Crystal record: HfTa3Si4 (Pmm2)

HfTa3Si4 was derived from HfTi3Si4 (Pmm2; itself made from TiSi by substitution) by replacing Ti by Ta.

How was it computed?
We optimised the atoms and lattice with plane-wave PBE in VASP, keeping the symmetry. We then ran LAK (VASP) on the result. For comparison we relaxed it with the machine-learned potential PET-MAD-S 1.6.

Computing times, on virtual CPUs of a shared server
Method | k-points | One run
PBE (VASP) | 11×5×9 | 3.2 min on 1 CPU
LAK (VASP) | 11×5×9 | 4.4 min on 4 CPUs
PET-MAD-S 1.6 | n/a | under 1 s on 1 CPU
One run is the wall time to compute the 8-atom cell from scratch, at fixed geometry with those k-points, plus any analysis of its bands, orbitals and charges, which differs between methods.

A machine-learned potential finds that this structure, once disturbed, distorts and gains at least 26 meV per atom. The density of states is a broadened average over interpolated bands, and can be 20% or more from the value at the Fermi level itself.

What does the calculation predict?
Formation energy (eV/atom): PBE gives −0.293, PET-MAD-S 1.6 gives −0.296
Volume per atom (Å³): PBE gives 16.51, PET-MAD-S 1.6 gives 16.43
Density of states at E_F (states/eV per atom): PBE gives 0.45, LAK gives 0.37

It has no band gap in PBE.

What is known of its stability?
At 0 K, PET-MAD-S 1.6 finds it unstable, with imaginary vibration at the zone centre (down to 80i cm⁻¹).

Where are the atoms?
The crystal is orthorhombic (Pmm2). Its primitive cell in extended XYZ format, in Å:
8
Lattice="3.3329 0 0 0 8.0294 0 0 0 4.9356" pbc="T T T"
Si 0 5.969 3.062
Si 0 2.061 3.062
Si 1.666 2.005 0.533
Si 1.666 6.025 0.533
Ta 0 4.015 4.883
Ta 1.666 4.015 2.391
Ta 0 0 4.865
Hf 1.666 0 2.417